Relaxed structures: MoVS2Se2

Biaxial strain was applied to MoVS2Se2 in the (0001) plane. Positive strain is tensile. The atoms and the rest of the lattice relaxed, so that the only stress is the imposed one.

MoVS2Se2 (P3m1), -2.4% biaxial strain in the (0001) plane, spin-polarized, relaxed in PBE+D3(BJ) (VASP):
{"group": "P3m1", "cell": {"a": 3.136, "c": 12.279}, "sites": [["Mo", "1b", "1/3", "2/3", 0.7532], ["S", "1a", 0, 0, 0.8798], ["S", "1b", "1/3", "2/3", 0.3756], ["Se", "1a", 0, 0, 0.6114], ["Se", "1b", "1/3", "2/3", 0.1216], ["V", "1a", 0, 0, 0.2583]]}

MoVS2Se2 (P3m1), -1.2% biaxial strain in the (0001) plane, spin-polarized, relaxed in PBE+D3(BJ) (VASP):
{"group": "P3m1", "cell": {"a": 3.175, "c": 12.208}, "sites": [["Mo", "1b", "1/3", "2/3", 0.7536], ["S", "1a", 0, 0, 0.8797], ["S", "1b", "1/3", "2/3", 0.375], ["Se", "1a", 0, 0, 0.6121], ["Se", "1b", "1/3", "2/3", 0.1216], ["V", "1a", 0, 0, 0.258]]}

MoVS2Se2 (P3m1), +1.2% biaxial strain in the (0001) plane, spin-polarized, relaxed in PBE+D3(BJ) (VASP):
{"group": "P3m1", "cell": {"a": 3.252, "c": 12.081}, "sites": [["Mo", "1b", "1/3", "2/3", 0.7541], ["S", "1a", 0, 0, 0.8791], ["S", "1b", "1/3", "2/3", 0.374], ["Se", "1a", 0, 0, 0.6134], ["Se", "1b", "1/3", "2/3", 0.1217], ["V", "1a", 0, 0, 0.2577]]}

MoVS2Se2 (P3m1), +2.4% biaxial strain in the (0001) plane, spin-polarized, relaxed in PBE+D3(BJ) (VASP):
{"group": "P3m1", "cell": {"a": 3.29, "c": 12.02}, "sites": [["Mo", "1b", "1/3", "2/3", 0.7543], ["S", "1a", 0, 0, 0.8788], ["S", "1b", "1/3", "2/3", 0.3735], ["Se", "1a", 0, 0, 0.6139], ["Se", "1b", "1/3", "2/3", 0.1218], ["V", "1a", 0, 0, 0.2576]]}

MoVS2Se2 (P3m1), +2.4% biaxial strain in the (0001) plane, other dimensions held, spin-polarized, relaxed in PBE+D3(BJ) (VASP):
{"group": "P3m1", "cell": {"a": 3.29, "c": 12.144}, "sites": [["Mo", "1b", "1/3", "2/3", 0.7539], ["S", "1a", 0, 0, 0.8774], ["S", "1b", "1/3", "2/3", 0.3727], ["Se", "1a", 0, 0, 0.6149], ["Se", "1b", "1/3", "2/3", 0.1231], ["V", "1a", 0, 0, 0.2578]]}
